Relaxed structures: BeCo2Si

Films of BeCo2Si with (110) faces were cut to different thicknesses. Each has the bulk's composition, and bare surfaces. Indices refer to the conventional cell of the ordered crystal (Fm-3m). The in-plane lattice was held at the bulk's, and all atoms relaxed.

The (110) surface of BeCo2Si (Fm-3m), 3.8 Å film, relaxed in PBEsol (VASP):
8
Lattice="3.7522 0 0 0 5.3065 0 0 0 14.8761" pbc="T T F"
Si 1.876 2.653 6.448
Co 0 1.314 6.536
Co 0 3.993 6.536
Be 1.876 0 6.563
Co 1.876 1.34 8.34
Be 0 2.653 8.313
Co 1.876 3.967 8.34
Si 0 0 8.429

The (110) surface of BeCo2Si (Fm-3m), 5.6 Å film, relaxed in PBEsol (VASP):
12
Lattice="3.7522 0 0 0 5.3065 0 0 0 16.7522" pbc="T T F"
Si 1.876 2.653 6.431
Be 1.876 0 6.511
Co 0 1.332 6.561
Co 0 3.974 6.561
Si 0 0 8.376
Co 1.876 1.345 8.376
Be 0 2.653 8.376
Co 1.876 3.961 8.376
Be 1.876 0 10.241
Co 0 1.332 10.192
Co 0 3.974 10.192
Si 1.876 2.653 10.321

The (110) surface of BeCo2Si (Fm-3m), 7.5 Å film, relaxed in PBEsol (VASP):
16
Lattice="3.7522 0 0 0 5.3065 0 0 0 18.6284" pbc="T T F"
Si 1.876 2.653 6.423
Be 1.876 0 6.493
Co 0 1.336 6.561
Co 0 3.97 6.561
Si 0 0 8.36
Co 1.876 1.338 8.395
Be 0 2.653 8.371
Co 1.876 3.968 8.395
Co 0 1.315 10.234
Co 0 3.991 10.234
Be 1.876 0 10.258
Si 1.876 2.653 10.269
Co 1.876 1.317 12.067
Be 0 2.653 12.136
Co 1.876 3.99 12.067
Si 0 0 12.205
